Relaxed structures: NaFeNb2O6

Hydrostatic pressure was applied to NaFeNb2O6. The atoms and the lattice relaxed at each pressure.

NaFeNb2O6 (P4/mmm), at 2.5 GPa, spin-polarized, relaxed in PBE (VASP):
{"group": "P4/mmm", "cell": {"a": 3.954, "c": 7.905}, "sites": [["Fe", "1b", 0, 0, 0.5], ["Na", "1a", 0, 0, 0], ["Nb", "2h", 0.5, 0.5, 0.2505], ["O", "1c", 0.5, 0.5, 0], ["O", "1d", 0.5, 0.5, 0.5], ["O", "4i", 0, 0.5, 0.2567]]}

NaFeNb2O6 (P4/mmm), at 5 GPa, spin-polarized, relaxed in PBE (VASP):
{"group": "P4/mmm", "cell": {"a": 3.938, "c": 7.873}, "sites": [["Fe", "1b", 0, 0, 0.5], ["Na", "1a", 0, 0, 0], ["Nb", "2h", 0.5, 0.5, 0.2504], ["O", "1c", 0.5, 0.5, 0], ["O", "1d", 0.5, 0.5, 0.5], ["O", "4i", 0, 0.5, 0.2567]]}

NaFeNb2O6 (P4/mmm), at 10 GPa, spin-polarized, relaxed in PBE (VASP):
{"group": "P4/mmm", "cell": {"a": 3.908, "c": 7.814}, "sites": [["Fe", "1b", 0, 0, 0.5], ["Na", "1a", 0, 0, 0], ["Nb", "2h", 0.5, 0.5, 0.2503], ["O", "1c", 0.5, 0.5, 0], ["O", "1d", 0.5, 0.5, 0.5], ["O", "4i", 0, 0.5, 0.2567]]}
